Relaxed structures: La2NiCu

The crystal structure of La2NiCu was changed from P21/m to P4/mmm, Fm-3m or Amm2. The composition was held, and the atoms and the lattice relaxed within each structure's symmetry.

La2NiCu (P21/m), relaxed in PBEsol (VASP):
{"group": "P2_1/m", "cell": {"a": 5.812, "b": 4.397, "c": 7.608, "beta": 109.8}, "sites": [["Cu", "2e", 0.3535, 0.25, 0.2165], ["La", "2e", 0.2218, 0.75, 0.4355], ["La", "2e", 0.2339, 0.75, 0.9274], ["Ni", "2e", 0.387, 0.25, 0.7186]]}

La2NiCu (P4/mmm), unstable to distortion according to a learned potential, relaxed in PBEsol (VASP):
{"group": "P4/mmm", "cell": {"a": 3.531, "c": 7.094}, "sites": [["Cu", "1d", 0.5, 0.5, 0.5], ["La", "2g", 0, 0, 0.2388], ["Ni", "1c", 0.5, 0.5, 0]]}

La2NiCu (Fm-3m), unstable to distortion according to a learned potential, relaxed in PBEsol (VASP):
{"group": "Fm-3m", "cell": {"a": 7.07}, "sites": [["Cu", "4b", 0, 0, 0.5], ["La", "8c", 0.25, 0.25, 0.25], ["Ni", "4a", 0, 0, 0]]}

La2NiCu (Amm2), relaxed in r2SCAN (VASP):
{"group": "Amm2", "cell": {"a": 4.492, "b": 3.867, "c": 11.084}, "sites": [["Cu", "2b", 0.5, 0, 0.568], ["La", "2a", 0, 0, 0.0033], ["La", "2b", 0.5, 0, 0.2708], ["Ni", "2a", 0, 0, 0.6966]]}
